Magnetic moments of V8Co2O15F5 (Amm2)

The starting structure is that of V2O3F (Amm2), with the V on one of its sites replaced by Co.

VASP relaxed the atoms and the lattice in PBE+U, with PBE PAW potentials (O, F, V_pv, Co), a 520 eV cutoff, Gaussian smearing of 0.05 eV, U = 3.25 eV on V d, U = 3.32 eV on Co d and 2×5×5 k-points along the computed cell's own vectors. r2SCAN was run once at that geometry, with no U, from the same starting spins. The spins are collinear and spin–orbit coupling is left out, so no moment has an orbital part. An atom's moment is the part within a sphere round it, so the atoms' moments needn't add up to the cell's. In a test, such moments on V to Ni lay typically 0.2 to 0.4 μB from measured ordered moments. In a test, a search of spin orders like the one below ended with antiparallel spins for three in four known antiferromagnets, and with parallel ones for seven in eight ferromagnets.

Computing times, on virtual CPUs of a shared server
Method | k-points | Work | Runs | Total CPU time
PBE+U (VASP) | 2×5×5 | 1 cell of 30 atoms, relaxed | 11 | 35 h
r2SCAN (VASP) | 2×5×5 | 1 cell of 30 atoms, fixed geometry | 1 | 4.4 h
A total includes any relaxation, mostly from another method's geometry, and further runs for band edges, spin states, other properties or references, whose cells and meshes can differ.

The PBE+U formation energy is against the pure elements, each relaxed by the same method but with no U on V or Co. It includes the fitted corrections of Wang et al. (2021) that the Materials Project uses: −0.687 eV for each O, −0.462 eV for each F, −1.700 eV for each V and −1.638 eV for each Co. In a test on known compounds, such values lay typically 0.05 eV per atom from measured enthalpies, and over 0.18 in one case of ten. It doesn't show whether the crystal is stable against other compounds.

The crystal is orthorhombic (Amm2). Its 30-atom cell in POSCAR format:
V8Co2O15F5
1.0
15.0727 0 0
0 3.1913 3.3871
0 -3.1913 3.3871
O F V Co
15 5 8 2
Direct
0.7027 0.7959 0.7959
0.899 0.8113 0.8113
0.2973 0.7959 0.7959
0.101 0.8113 0.8113
0.596 0.6862 0.3069
0.404 0.6862 0.3069
0.2033 0.7114 0.2987
0 0.7105 0.2987
0.7967 0.7114 0.2987
0.596 0.3069 0.6862
0.404 0.3069 0.6862
0.2033 0.2987 0.7114
0 0.2987 0.7105
0.7967 0.2987 0.7114
0.5 0.2011 0.2011
0.5 0.7835 0.7835
0.2965 0.2074 0.2074
0.1015 0.1971 0.1971
0.7035 0.2074 0.2074
0.8985 0.1971 0.1971
0.2018 0.9845 0.9845
0 0.981 0.981
0.7982 0.9845 0.9845
0.5 0.453 0.453
0.1022 0.5148 0.5148
0.8978 0.5148 0.5148
0.6937 0.5306 0.5306
0.3063 0.5306 0.5306
0.4022 0.9914 0.9914
0.5978 0.9914 0.9914

Spin moments in μB, in the same order of atoms:
PBE+U: −0.06 −0.06 −0.06 −0.06 0.00 0.00 −0.08 −0.08 −0.08 0.00 0.00 −0.08 −0.08 −0.08 0.00 0.07 0.02 0.00 0.02 0.00 1.18 1.25 1.18 0.25 1.82 1.82 1.15 1.15 2.68 2.68
r2SCAN: −0.08 −0.09 −0.08 −0.09 0.02 0.02 −0.10 −0.13 −0.10 0.02 0.02 −0.10 −0.13 −0.10 0.03 0.09 0.03 0.01 0.03 0.01 1.33 1.43 1.33 0.23 1.68 1.68 1.12 1.12 2.61 2.61

Property | Method and value
Net spin moment of the 30-atom cell | PBE+U gives 15.00 μB, r2SCAN gives 15.00 μB
Formation energy | PBE+U gives −2.460 eV/atom
Volume | PBE+U gives 10.86 Å³ per atom

In PBE+U the state given has parallel spins, and a gap at the computed k-points. Its spins started with sizes of 3 μB on V and 4 μB on Co. The crystal was first relaxed from a start with parallel spins, and two other patterns of signs were then tried at that geometry. The first state is the one given. The nearest other had antiparallel spins that don't cancel, with a net moment of 1.00 μB for this cell, and lay 8 meV per atom of Co or V above it. So small a difference leaves the true order open. The same was done from low starting moments on Co, which ended 46 meV per atom higher, with up to 1.0 μB on Co. The relaxation kept the symmetry of the atoms and their starting spins. Any distortions of under 0.02 Å were then averaged out.